Relaxed structures: SnSi3Ge4

In SnSi3Ge4, every Sn atom was replaced by Ti or Ta. Each began in the structure of SnSi3Ge4, and the atoms and the lattice relaxed within its symmetry.

TiSi3Ge4 (P-43m), relaxed in PBEsol (GPAW):
{"group": "P-43m", "cell": {"a": 5.639}, "sites": [["Ge", "4e", 0.2559, 0.2559, 0.2559], ["Si", "3c", 0, 0.5, 0.5], ["Ti", "1a", 0, 0, 0]]}

TaSi3Ge4 (P-43m), relaxed in PBEsol (GPAW):
{"group": "P-43m", "cell": {"a": 5.655}, "sites": [["Ge", "4e", 0.2561, 0.2561, 0.2561], ["Si", "3c", 0, 0.5, 0.5], ["Ta", "1a", 0, 0, 0]]}
